NaCu4Se2S2 (P3m1)

NaCu4Se2S2 was modelled from NaCu4S4 (P-3m1) by replacing 50% of the S by Se in an ordered pattern.

We optimised the atoms and lattice with plane-wave r2SCAN in VASP, keeping the symmetry. For comparison we relaxed it with PBEsol (VASP) and the machine-learned potential PET-OMat-S.

Computing times, on virtual CPUs of a shared Intel Xeon server
Method | k-points | One run
r2SCAN (VASP) | 10×10×3 | not given
r2SCAN (GPAW) | 10×10×3 | 8.1 min on 8 CPUs
PBEsol (VASP) | 10×10×3 | not given
SCAN (GPAW) | 10×10×3 | 9.3 min on 8 CPUs
PET-OMat-S | n/a | under 1 s on 1 CPU
One run is the wall time to compute the 9-atom cell from scratch, at fixed geometry with those k-points, plus any analysis of its bands, orbitals and charges, which differs between methods.

The formation energy's elemental references include the S8 molecule. The density of states is a broadened average over interpolated bands, and can be 20% or more from the value at the Fermi level itself.

The crystal is trigonal, P3m1 (No. 156), with a = 3.889 Å, c = 12.352 Å. Its sites are Na 1a (0, 0, 0.5082); Se 1a (0, 0, 0.9113), 1b (1/3, 2/3, 0.3490); S 1a (0, 0, 0.0943), 1c (2/3, 1/3, 0.6591); Cu 1c (2/3, 1/3, 0.8445), 1b (1/3, 2/3, 0.1481), 1b (1/3, 2/3, 0.6848), 1c (2/3, 1/3, 0.3008).

Method | Formation energy (eV/atom) | Volume per atom (Å³) | Density of states within 0.4 eV of E_F (states/eV per atom)
r2SCAN | −0.433 | 17.98 | 0.28
PBEsol | −0.344 | 17.55 | 0.28
PET-OMat-S | −0.326 | 18.34 | n/a

It has no band gap in r2SCAN.

At 0 K, PET-OMat-S finds a vibration that is very soft or unstable.